Relaxed structures: Ca2SiS4

Films of Ca2SiS4 were cut with (001) or (010) faces. Each has the bulk's composition, and bare surfaces. Indices refer to the conventional cell of the ordered crystal (Fddd). The in-plane lattice was held at the bulk's, and all atoms relaxed.

Ca2SiS4 (Fddd), relaxed in HSE06 (our DFT code):
{"group": "Fddd", "origin": 2, "cell": {"a": 7.46, "b": 12.054, "c": 15.113}, "sites": [["Ca", "16f", 0.125, 0.3233, 0.125], ["S", "32h", 0.0383, 0.2647, 0.9495], ["Si", "8b", 0.125, 0.125, 0.625]]}

Ca2SiS4 (Fddd), relaxed in PBEsol+D3(BJ)-ATM (our DFT code):
{"group": "Fddd", "origin": 2, "cell": {"a": 7.291, "b": 11.767, "c": 14.88}, "sites": [["Ca", "16f", 0.125, 0.3214, 0.125], ["S", "32h", 0.0403, 0.262, 0.951], ["Si", "8b", 0.125, 0.125, 0.625]]}

Ca2SiS4 (Fddd), relaxed in r2SCAN+D3(BJ)-ATM (our DFT code):
{"group": "Fddd", "origin": 2, "cell": {"a": 7.416, "b": 11.971, "c": 15.044}, "sites": [["Ca", "16f", 0.125, 0.3225, 0.125], ["S", "32h", 0.0388, 0.2642, 0.95], ["Si", "8b", 0.125, 0.125, 0.625]]}

The (001) surface of Ca2SiS4 (Fddd), 11.2 Å film, relaxed in HSE06 (our DFT code):
21
Lattice="7.0882 -0.0046 0 -3.1608 6.3445 0 0 0 22.7592" pbc="T T F"
S 5.345 0.346 6.455
S -1.418 5.994 6.455
Si 3.544 -0.002 7.523
Ca 0.443 1.809 7.681
Ca 3.484 4.531 7.681
S 3.091 1.769 8.667
S 0.837 4.571 8.667
S -0.495 1.741 10.275
S 4.422 4.599 10.275
Si 0 0 11.38
Ca 3.965 1.93 11.38
Ca -0.038 4.41 11.38
S 1.78 0.332 12.484
S 2.148 6.008 12.484
S 3.72 2.785 14.092
S 0.207 3.555 14.092
Ca 1.422 1.202 15.078
Ca 2.505 5.138 15.078
Si -1.58 3.172 15.236
S 5.998 1.4 16.305
S -2.071 4.94 16.305

The (001) surface of Ca2SiS4 (Fddd), 11.2 Å film, relaxed in PBEsol (GPAW):
21
Lattice="7.0134 0.0008 0 -3.1226 6.2799 0 0 0 22.7592" pbc="T T F"
S 5.31 0.352 6.471
S -1.419 5.928 6.471
Si 3.507 0 7.549
Ca 0.43 1.802 7.697
Ca 3.461 4.479 7.697
S 3.044 1.773 8.699
S 0.846 4.507 8.699
S -0.504 1.744 10.267
S 4.395 4.537 10.267
Si 0 0 11.38
Ca 3.914 1.921 11.38
Ca -0.024 4.36 11.38
S 1.786 0.326 12.492
S 2.105 5.955 12.492
S 3.659 2.765 14.06
S 0.232 3.516 14.06
Ca 1.422 1.187 15.062
Ca 2.469 5.093 15.062
Si -1.561 3.14 15.21
S 5.94 1.369 16.288
S -2.049 4.911 16.288

The (001) surface of Ca2SiS4 (Fddd), 11.2 Å film, relaxed in r2SCAN (our DFT code):
21
Lattice="7.0803 0.0012 0 -3.152 6.34 0 0 0 22.7592" pbc="T T F"
S 5.339 0.358 6.461
S -1.411 5.983 6.461
Si 3.54 0.001 7.532
Ca 0.441 1.814 7.682
Ca 3.487 4.528 7.682
S 3.081 1.77 8.679
S 0.847 4.571 8.679
S -0.494 1.741 10.272
S 4.423 4.6 10.272
Si 0 0 11.38
Ca 3.96 1.934 11.38
Ca -0.032 4.407 11.38
S 1.779 0.333 12.487
S 2.149 6.008 12.487
S 3.716 2.794 14.08
S 0.212 3.547 14.08
Ca 1.427 1.203 15.078
Ca 2.501 5.139 15.078
Si -1.576 3.17 15.227
S 5.985 1.401 16.298
S -2.057 4.94 16.298

The (001) surface of Ca2SiS4 (Fddd), 11.2 Å film, relaxed in PBEsol+D3(BJ)-ATM (our DFT code):
21
Lattice="6.9206 0.0004 0 -3.0817 6.1966 0 0 0 22.7592" pbc="T T F"
S 5.242 0.36 6.495
S -1.403 5.837 6.495
Si 3.46 0 7.585
Ca 0.413 1.792 7.717
Ca 3.426 4.405 7.717
S 2.992 1.752 8.739
S 0.847 4.445 8.739
S -0.503 1.728 10.266
S 4.342 4.469 10.266
Si 0 0 11.38
Ca 3.856 1.899 11.38
Ca -0.017 4.298 11.38
S 1.771 0.319 12.494
S 2.068 5.878 12.494
S 3.603 2.738 14.02
S 0.236 3.459 14.02
Ca 1.421 1.168 15.042
Ca 2.418 5.029 15.042
Si -1.541 3.098 15.174
S 5.851 1.343 16.264
S -2.012 4.854 16.264

The (001) surface of Ca2SiS4 (Fddd), 11.2 Å film, relaxed in r2SCAN+D3(BJ)-ATM (our DFT code):
21
Lattice="7.0406 -0.0004 0 -3.1358 6.3038 0 0 0 22.7592" pbc="T T F"
S 5.311 0.362 6.468
S -1.406 5.942 6.468
Si 3.52 0 7.544
Ca 0.432 1.811 7.686
Ca 3.473 4.493 7.686
S 3.058 1.761 8.693
S 0.847 4.543 8.693
S -0.494 1.736 10.271
S 4.399 4.568 10.271
Si 0 0 11.38
Ca 3.934 1.924 11.38
Ca -0.029 4.379 11.38
S 1.774 0.33 12.488
S 2.131 5.973 12.488
S 3.69 2.781 14.066
S 0.215 3.522 14.066
Ca 1.429 1.193 15.073
Ca 2.476 5.111 15.073
Si -1.568 3.152 15.215
S 5.946 1.387 16.292
S -2.041 4.916 16.292

The (010) surface of Ca2SiS4 (Fddd), 11.9 Å film, relaxed in HSE06 (our DFT code):
28
Lattice="7.4578 0 0 -3.7289 7.552 0 0 0 24.6069" pbc="T T F"
S 1.509 2.057 6.476
S 2.22 5.495 6.476
Ca 0 0 7.271
Si 1.864 3.776 7.653
Ca 3.729 0 8.55
S 3.322 2.928 9.026
S 0.407 4.624 9.026
S 6.165 1.1 9.439
S -2.436 6.452 9.439
Ca -1.864 3.776 10.265
Si 0 0 10.74
Ca 1.864 3.776 11.254
S 1.203 1.169 12.033
S 2.526 6.383 12.033
S 4.39 2.607 12.574
S -0.661 4.945 12.574
Ca 3.729 0 13.353
Si -1.864 3.776 13.867
Ca 0 0 14.342
S -0.571 2.676 15.168
S 4.3 4.876 15.168
S 2.271 0.848 15.581
S 1.458 6.704 15.581
Ca 1.864 3.776 16.057
Si 3.729 0 16.954
Ca -1.864 3.776 17.336
S 4.085 1.719 18.131
S -0.356 5.833 18.131

The (010) surface of Ca2SiS4 (Fddd), 11.9 Å film, relaxed in PBEsol (GPAW):
28
Lattice="7.3882 0 0 -3.6941 7.5109 0 0 0 24.6069" pbc="T T F"
S 1.559 2.01 6.524
S 2.135 5.501 6.524
Ca 0 0 7.307
Si 1.847 3.755 7.709
Ca 3.694 0 8.518
S 3.305 2.903 9.083
S 0.389 4.608 9.083
S 6.097 1.124 9.433
S -2.402 6.387 9.433
Ca -1.847 3.755 10.32
Si 0 0 10.73
Ca 1.847 3.755 11.288
S 1.219 1.162 12.032
S 2.475 6.349 12.032
S 4.322 2.593 12.575
S -0.628 4.918 12.575
Ca 3.694 0 13.319
Si -1.847 3.755 13.877
Ca 0 0 14.287
S -0.555 2.632 15.174
S 4.249 4.879 15.174
S 2.236 0.852 15.524
S 1.458 6.659 15.524
Ca 1.847 3.755 16.089
Si 3.694 0 16.898
Ca -1.847 3.755 17.3
S 3.982 1.746 18.083
S -0.288 5.765 18.083

The (010) surface of Ca2SiS4 (Fddd), 11.9 Å film, relaxed in r2SCAN (our DFT code):
28
Lattice="7.4593 0 0 -3.7297 7.5478 0 0 0 24.6069" pbc="T T F"
S 1.514 2.053 6.487
S 2.216 5.495 6.487
Ca 0 0 7.275
Si 1.865 3.774 7.665
Ca 3.73 0 8.543
S 3.328 2.932 9.037
S 0.402 4.616 9.037
S 6.165 1.105 9.438
S -2.435 6.442 9.438
Ca -1.865 3.774 10.28
Si 0 0 10.735
Ca 1.865 3.774 11.265
S 1.207 1.169 12.027
S 2.522 6.379 12.027
S 4.387 2.605 12.58
S -0.657 4.943 12.58
Ca 3.73 0 13.342
Si -1.865 3.774 13.872
Ca 0 0 14.327
S -0.57 2.669 15.169
S 4.3 4.879 15.169
S 2.266 0.842 15.57
S 1.463 6.706 15.57
Ca 1.865 3.774 16.064
Si 3.73 0 16.942
Ca -1.865 3.774 17.332
S 4.081 1.721 18.12
S -0.351 5.826 18.12

The (010) surface of Ca2SiS4 (Fddd), 11.9 Å film, relaxed in PBEsol+D3(BJ)-ATM (our DFT code):
28
Lattice="7.2897 0 0 -3.6449 7.443 0 0 0 24.6069" pbc="T T F"
S 1.574 1.975 6.572
S 2.071 5.468 6.572
Ca 0 0 7.346
Si 1.822 3.721 7.759
Ca 3.645 0 8.526
S 3.267 2.873 9.127
S 0.378 4.57 9.127
S 6.014 1.134 9.452
S -2.37 6.309 9.452
Ca -1.822 3.721 10.366
Si 0 0 10.734
Ca 1.822 3.721 11.32
S 1.224 1.148 12.026
S 2.421 6.295 12.026
S 4.243 2.573 12.58
S -0.599 4.87 12.58
Ca 3.645 0 13.286
Si -1.822 3.721 13.873
Ca 0 0 14.241
S -0.547 2.588 15.155
S 4.192 4.855 15.155
S 2.2 0.849 15.48
S 1.444 6.594 15.48
Ca 1.822 3.721 16.081
Si 3.645 0 16.848
Ca -1.822 3.721 17.261
S 3.893 1.746 18.035
S -0.248 5.697 18.035

The (010) surface of Ca2SiS4 (Fddd), 11.9 Å film, relaxed in r2SCAN+D3(BJ)-ATM (our DFT code):
28
Lattice="7.4149 0 0 -3.7074 7.5238 0 0 0 24.6069" pbc="T T F"
S 1.524 2.038 6.504
S 2.184 5.486 6.504
Ca 0 0 7.288
Si 1.854 3.762 7.684
Ca 3.707 0 8.537
S 3.312 2.921 9.054
S 0.396 4.603 9.054
S 6.127 1.111 9.444
S -2.419 6.413 9.444
Ca -1.854 3.762 10.299
Si 0 0 10.736
Ca 1.854 3.762 11.28
S 1.21 1.164 12.026
S 2.497 6.36 12.026
S 4.351 2.598 12.581
S -0.644 4.926 12.581
Ca 3.707 0 13.327
Si -1.854 3.762 13.871
Ca 0 0 14.308
S -0.565 2.651 15.162
S 4.273 4.873 15.162
S 2.25 0.841 15.553
S 1.458 6.683 15.553
Ca 1.854 3.762 16.07
Si 3.707 0 16.923
Ca -1.854 3.762 17.319
S 4.037 1.724 18.103
S -0.33 5.799 18.103
